Orthorhombic Mo2WSn6 from first principles

Mo2WSn6 was built from MoSi2 (P6222) by replacing Si by Pb, then replacing Pb by Sn, then replacing 33.3% of the Mo by W in an ordered pattern.

The geometry is from LDA (our DFT code, 420 eV cutoff) under symmetry constraints. Single-point runs followed with the hybrid HSE06@PBE (GPAW) and mBJ (VASP). Values from the machine-learned potential PET-OMAD-S follow a separate relaxation.

Computing times, on virtual CPUs of a shared Intel Xeon (Granite Rapids) server
Method | k-points | One run
LDA (our DFT code) | 5×5×3 | 85 s on 1 CPU
mBJ (VASP) | 5×5×3 | not given
HSE06@PBE (GPAW) | 3×3×2 | not given
PET-OMAD-S | n/a | under 1 s on 1 CPU
One run is the wall time to compute the 9-atom cell from scratch, at fixed geometry with those k-points, plus any analysis of its bands, orbitals and charges, which differs between methods.

Spin-orbit coupling is left out of the properties listed below, though the crystal holds W.

The crystal is orthorhombic (C222). Its primitive cell in fractional coordinates:
a, b, c = 5.142, 5.141, 7.36 Å; α, β, γ = 90°, 90°, 120.01°
Sn 0.1687 0.8304 0.8337
Sn 0.3383 0.1696 0.1663
Sn 0.8303 0.6605 0.5
Sn 0.8313 0.1696 0.8337
Sn 0.6617 0.8304 0.1663
Sn 0.1697 0.3395 0.5
W 0.5 0 0.5
Mo 0 0.5 0.1664
Mo 0.5 0.5 0.8336

Property | Method and value
Band gap (eV) | LDA gives 0.10, HSE06@PBE gives 0.52, mBJ gives 0.30
Formation energy (eV/atom) | LDA gives 0.202, PET-OMAD-S gives 0.203
Volume per atom (Å³) | LDA gives 18.72, PET-OMAD-S gives 19.09
Bulk modulus (GPa) | LDA gives 149, PET-OMAD-S gives 138
Harmonic-mean hole mass (m_e) | mBJ gives 0.67
Shear modulus (GPa) | LDA gives 82, PET-OMAD-S gives 69
Debye temperature from elasticity (K) | LDA gives 346, PET-OMAD-S gives 318

At 0 K, LDA finds no imaginary vibration at the zone centre. In LDA it is unstable against its elements.